Relaxed structures: Nd2CuO4

In Nd2CuO4, every Cu atom was replaced by Mn, Co or Ni. Each began in the structure of Nd2CuO4, and the atoms and the lattice relaxed within its symmetry.

Nd2MnO4 (I4/mmm), spin-polarized, unstable to distortion according to a learned potential, relaxed in PBEsol (our DFT code):
{"group": "I4/mmm", "cell": {"a": 3.859, "c": 12.26}, "sites": [["Mn", "2a", 0, 0, 0], ["Nd", "4e", 0, 0, 0.3488], ["O", "4c", 0, 0.5, 0], ["O", "4d", 0, 0.5, 0.25]]}

Nd2MnO4 (I4/mmm), spin-polarized, unstable to distortion according to a learned potential, relaxed in r2SCAN (VASP):
{"group": "I4/mmm", "cell": {"a": 4.024, "c": 12.131}, "sites": [["Mn", "2a", 0, 0, 0], ["Nd", "4e", 0, 0, 0.348], ["O", "4c", 0, 0.5, 0], ["O", "4d", 0, 0.5, 0.25]]}

Nd2CoO4 (I4/mmm), spin-polarized, relaxed in PBEsol (our DFT code) (doubtful):
{"group": "I4/mmm", "cell": {"a": 3.82, "c": 12.015}, "sites": [["Co", "2a", 0, 0, 0], ["Nd", "4e", 0, 0, 0.353], ["O", "4c", 0, 0.5, 0], ["O", "4d", 0, 0.5, 0.25]]}

Nd2CoO4 (I4/mmm), spin-polarized, relaxed in r2SCAN (VASP):
{"group": "I4/mmm", "cell": {"a": 3.932, "c": 12.078}, "sites": [["Co", "2a", 0, 0, 0], ["Nd", "4e", 0, 0, 0.3511], ["O", "4c", 0, 0.5, 0], ["O", "4d", 0, 0.5, 0.25]]}

Nd2NiO4 (I4/mmm), spin-polarized, relaxed in PBEsol (our DFT code):
{"group": "I4/mmm", "cell": {"a": 3.826, "c": 11.858}, "sites": [["Nd", "4e", 0, 0, 0.3546], ["Ni", "2a", 0, 0, 0], ["O", "4c", 0, 0.5, 0], ["O", "4d", 0, 0.5, 0.25]]}

Nd2NiO4 (I4/mmm), spin-polarized, relaxed in r2SCAN (VASP):
{"group": "I4/mmm", "cell": {"a": 3.874, "c": 12.025}, "sites": [["Nd", "4e", 0, 0, 0.3537], ["Ni", "2a", 0, 0, 0], ["O", "4c", 0, 0.5, 0], ["O", "4d", 0, 0.5, 0.25]]}

Nd2MnO4 (I4/mmm), held on the lattice of Nd2CuO4, spin-polarized, relaxed in PBEsol (our DFT code):
{"group": "I4/mmm", "cell": {"a": 3.892, "c": 11.747}, "sites": [["Mn", "2a", 0, 0, 0], ["Nd", "4e", 0, 0, 0.3496], ["O", "4c", 0, 0.5, 0], ["O", "4d", 0, 0.5, 0.25]]}

Nd2MnO4 (I4/mmm), held on the lattice of Nd2CuO4, spin-polarized, relaxed in r2SCAN (VASP) (doubtful: a control may not isolate what it is meant to, or may not be quite as described):
{"group": "I4/mmm", "cell": {"a": 3.933, "c": 12.08}, "sites": [["Mn", "2a", 0, 0, 0], ["Nd", "4e", 0, 0, 0.3493], ["O", "4c", 0, 0.5, 0], ["O", "4d", 0, 0.5, 0.25]]}
